Relaxed structures: PbS

In PbS, every Pb atom was replaced by Zn, Ge or Hg. Each began in the structure of PbS, and the atoms and the lattice relaxed within its symmetry.

ZnS (Fm-3m), relaxed in r2SCAN+rVV10 (our DFT code):
{"group": "Fm-3m", "cell": {"a": 5.043}, "sites": [["S", "4a", 0, 0, 0], ["Zn", "4b", 0, 0, 0.5]]}

ZnS (Fm-3m), relaxed in rVV10 (our DFT code):
{"group": "Fm-3m", "cell": {"a": 5.146}, "sites": [["S", "4b", 0, 0, 0.5], ["Zn", "4a", 0, 0, 0]]}

ZnS (Fm-3m), relaxed in LDA (VASP):
{"group": "Fm-3m", "cell": {"a": 4.976}, "sites": [["S", "4b", 0, 0, 0.5], ["Zn", "4a", 0, 0, 0]]}

HgS (Fm-3m), unstable to distortion according to a learned potential, relaxed in r2SCAN+rVV10 (our DFT code):
{"group": "Fm-3m", "cell": {"a": 5.485}, "sites": [["Hg", "4a", 0, 0, 0], ["S", "4b", 0, 0, 0.5]]}

HgS (Fm-3m), unstable to distortion according to a learned potential, relaxed in rVV10 (our DFT code):
{"group": "Fm-3m", "cell": {"a": 5.612}, "sites": [["Hg", "4b", 0, 0, 0.5], ["S", "4a", 0, 0, 0]]}

HgS (Fm-3m), unstable to distortion according to a learned potential, relaxed in LDA (VASP):
{"group": "Fm-3m", "cell": {"a": 5.419}, "sites": [["Hg", "4a", 0, 0, 0], ["S", "4b", 0, 0, 0.5]]}

HgS (Fm-3m), held on the lattice of PbS, relaxed in r2SCAN+rVV10 (our DFT code):
{"group": "Fm-3m", "cell": {"a": 5.941}, "sites": [["Hg", "4a", 0, 0, 0], ["S", "4b", 0, 0, 0.5]]}

HgS (Fm-3m), held on the lattice of PbS, relaxed in rVV10 (our DFT code):
{"group": "Fm-3m", "cell": {"a": 6.028}, "sites": [["Hg", "4a", 0, 0, 0], ["S", "4b", 0, 0, 0.5]]}

HgS (Fm-3m), held on the lattice of PbS, relaxed in LDA (VASP):
{"group": "Fm-3m", "cell": {"a": 5.852}, "sites": [["Hg", "4b", 0, 0, 0.5], ["S", "4a", 0, 0, 0]]}
